Relaxed structures: SrCaTi2N4

One point defect at a time was put into SrCaTi2N4: Ti vacancy (site 1 of 2); Sr interstitial. The perfect cell has 32 atoms. Its lattice was held, and the atoms relaxed.

A neutral Ti vacancy (site 1 of 2) in SrCaTi2N4 (P4mm), 32-atom cell, spin-polarized, relaxed in r2SCAN (VASP):
{"group": "I4mm", "cell": {"a": 7.678, "c": 15.241}, "sites": [["Ca", "8c", 0.2441, 0.2441, 0.3434], ["N", "2a", 0, 0, 0.3497], ["N", "2a", 0, 0, 0.8378], ["N", "4b", 0, 0.5, 0.3333], ["N", "8c", 0.2467, 0.2467, 0.5041], ["N", "8d", 0, 0.2485, 0.673], ["N", "8d", 0, 0.2597, 0.158], ["Sr", "2a", 0, 0, 0.0114], ["Sr", "2a", 0, 0, 0.5042], ["Sr", "4b", 0, 0.5, 0.4985], ["Ti", "2a", 0, 0, 0.7185], ["Ti", "4b", 0, 0.5, 0.2129], ["Ti", "8c", 0.2494, 0.2494, 0.1255]]}

A neutral Ti vacancy (site 1 of 2) in SrCaTi2N4 (P4mm), 32-atom cell, spin-polarized, relaxed in PBEsol (VASP):
{"group": "I4mm", "cell": {"a": 7.629, "c": 15.113}, "sites": [["Ca", "8c", 0.2442, 0.2442, 0.3432], ["N", "2a", 0, 0, 0.349], ["N", "2a", 0, 0, 0.8389], ["N", "4b", 0, 0.5, 0.3337], ["N", "8c", 0.2462, 0.2462, 0.5036], ["N", "8d", 0, 0.248, 0.6738], ["N", "8d", 0, 0.2601, 0.1572], ["Sr", "2a", 0, 0, 0.0121], ["Sr", "2a", 0, 0, 0.5038], ["Sr", "4b", 0, 0.5, 0.499], ["Ti", "2a", 0, 0, 0.7186], ["Ti", "4b", 0, 0.5, 0.2122], ["Ti", "8c", 0.2496, 0.2496, 0.126]]}

A neutral Sr interstitial in SrCaTi2N4 (P4mm), 32-atom cell, spin-polarized, relaxed in r2SCAN (VASP):
33
Lattice="0 -7.6778 0 -7.6778 0 0 3.8389 -3.8389 -7.6206" pbc="T T T"
Sr -3.77 -11.499 -7.588
N -1.844 -9.597 -7.551
N 1.879 -9.597 -7.554
Sr -3.77 -7.696 -7.588
Ca -0.025 -9.597 -6.201
Ca -1.849 -5.758 -5.262
Ca 1.982 -5.758 -5.242
N 0.055 -7.534 -5.131
N 0.055 -3.983 -5.131
N -3.731 -7.634 -5.04
N -3.731 -3.882 -5.04
Ca -2.301 -9.597 -4.929
Sr 2.281 -9.597 -4.916
Ti 0.053 -7.625 -3.256
Ti 0.053 -3.891 -3.256
Ti -3.761 -7.596 -3.186
Ti -3.761 -3.921 -3.186
N 0.067 -1.919 -2.797
N -5.7 -7.659 -2.565
N -5.7 -3.858 -2.565
N -3.764 -1.919 -2.59
N -1.849 -7.66 -2.523
N -3.779 -5.758 -2.479
N -1.849 -3.856 -2.523
N 0.058 -5.758 -2.392
Ti -5.759 -1.919 -1.964
Ti -1.776 -1.919 -1.965
Ti -5.704 -5.758 -1.841
Ti -1.865 -5.758 -1.832
Sr -3.754 -3.568 -0.184
Sr -3.754 -0.271 -0.184
N -5.751 -1.919 -0.112
N -1.79 -1.919 -0.097

A neutral Sr interstitial in SrCaTi2N4 (P4mm), 32-atom cell, spin-polarized, relaxed in PBEsol (VASP):
33
Lattice="0 -7.6287 0 -7.6287 0 0 3.8144 -3.8144 -7.5563" pbc="T T T"
Sr -3.747 -11.423 -7.529
N -1.836 -9.536 -7.474
N 1.864 -9.536 -7.481
Sr -3.747 -7.649 -7.529
Ca -0.025 -9.536 -6.133
Ca -1.838 -5.722 -5.218
Ca 1.969 -5.722 -5.2
N 0.061 -7.468 -5.097
N 0.061 -3.975 -5.097
N -3.708 -7.588 -4.999
N -3.708 -3.855 -4.999
Ca -2.298 -9.536 -4.904
Sr 2.273 -9.536 -4.885
Ti -3.738 -7.55 -3.152
Ti 0.054 -7.574 -3.232
Ti -3.738 -3.893 -3.152
Ti 0.054 -3.869 -3.232
N 0.066 -1.907 -2.812
N -3.741 -1.907 -2.55
N -5.667 -7.609 -2.54
N -1.833 -7.61 -2.501
N -3.756 -5.722 -2.456
N -5.667 -3.834 -2.54
N -1.833 -3.833 -2.501
N 0.059 -5.722 -2.358
Ti -5.723 -1.907 -1.952
Ti -1.764 -1.907 -1.957
Ti -5.663 -5.722 -1.82
Ti -1.856 -5.722 -1.814
Sr -3.729 -3.541 -0.174
Sr -3.729 -0.274 -0.174
N -5.721 -1.907 -0.106
N -1.775 -1.907 -0.096
